Crystal record: Pt2CuZn (Pmmm)

The starting structure is a calculated one from the Alexandria database (agm003186459).

Method
Our DFT code relaxed the cell in r2SCAN, with our DFT code's soft PAW datasets, plane waves to 500 eV, Gaussian smearing of 0.1 eV. A copy was also relaxed with the hybrid HSE06 (our DFT code).

Computing times, on virtual CPUs of a shared Intel Xeon server
Method | k-points | One run
r2SCAN (our DFT code) | 13×11×7 | 85 s on 1 CPU
TM (VASP) | 13×11×7 | not given
r2SCAN+SOC (our DFT code) | 13×11×7 | 1.7 min on 2 CPUs
HSE06 (our DFT code) | 11×9×6 | 66 s on 4 CPUs
HISS+SOC (our DFT code) | 11×9×6 | 2.9 min on 12 CPUs
One run is the wall time to compute the 4-atom cell from scratch, at fixed geometry with those k-points, plus any analysis of its bands, orbitals and charges, which differs between methods.

The plasma energy is the unscreened one, from the bands' slopes on the Fermi surface, which was sampled on a fine grid of its own, and not on the k-mesh. It is not the plasmon's energy, which is shifted by transitions between bands. Among metals that have been measured, Drude fits to optical data mostly come within 10% of such values for simple and noble metals. They are up to about 40% lower for transition metals and their compounds, and lower still for strongly correlated ones. The mean over directions is a root mean square. Spin-orbit coupling can matter with Pt: in tests on metals with 5d elements, it lowered the plasma energy by 5% typically and 17% at most. The resistivity is only the part that phonons cause in a perfect, ordered crystal, by the Boltzmann equation with harmonic phonons and no thermal expansion. In tests, half of 74 compounds measured 1.1 to 2 times r2SCAN's value, or 1.2 to 2.1 times PBEsol's, in part from their defects. A quarter measured more, carbides often several times as much, and a few about a third less than was computed. Spin-orbit coupling is left out, and can matter with Pt: in tests with Ta, W, Re, Ir and Pt, leaving it out put the resistivity 4 to 36% low. The mean over directions is the inverse of the mean conductivity, and is near a polycrystal's value. HSE06 tends to make a metal's bands too wide and its moments too large, so a GGA is often nearer to measurement.

Structure
{"space_group": "Pmmm (No. 47)", "abc_angstrom": [2.815, 3.485, 5.624], "angles": [90, 90, 90], "sites": [["Cu", "1f", 0.5, 0.5, 0], ["Zn", "1h", 0.5, 0.5, 0.5], ["Pt", "2q", 0, 0, 0.248]]}

Properties
Method | Formation energy (eV/atom) | Volume per atom (Å³) | Resistivity from phonons at 300 K (mean over directions), in μΩ cm | Drude plasma energy (mean over directions), in eV
r2SCAN | −0.411 | 13.79 | 3.98 | 6.93
HSE06 | −0.476 | 13.92 | n/a | n/a

It has no band gap in r2SCAN. It has none in HSE06 or HISS+SOC either.

Stability
At 0 K, r2SCAN finds no imaginary vibration in a supercell of 160 atoms.